Relaxed structures: NaCl

Films of NaCl with (110) faces were cut to different thicknesses. Each has the bulk's composition, and bare surfaces. The in-plane lattice was held at the bulk's, and all atoms relaxed.

The (110) surface of NaCl (Fm-3m), 4.0 Å film, relaxed in PBEsol (VASP):
4
Lattice="3.9558 0 0 0 5.5944 0 0 0 14.9759" pbc="T T F"
Cl 1.978 0 6.453
Na 1.978 2.797 6.782
Na 0 0 8.194
Cl 0 2.797 8.523

The (110) surface of NaCl (Fm-3m), 15.8 Å film, relaxed in PBEsol (VASP):
16
Lattice="3.9558 0 0 0 5.5944 0 0 0 26.8316" pbc="T T F"
Cl 1.978 0 6.46
Na 1.978 2.797 6.65
Na 0 0 8.359
Cl 0 2.797 8.475
Cl 1.978 0 10.421
Na 1.978 2.797 10.485
Na 0 0 12.396
Cl 0 2.797 12.441
Cl 1.978 0 14.391
Na 1.978 2.797 14.435
Na 0 0 16.347
Cl 0 2.797 16.41
Cl 1.978 0 18.357
Na 1.978 2.797 18.472
Na 0 0 20.181
Cl 0 2.797 20.372
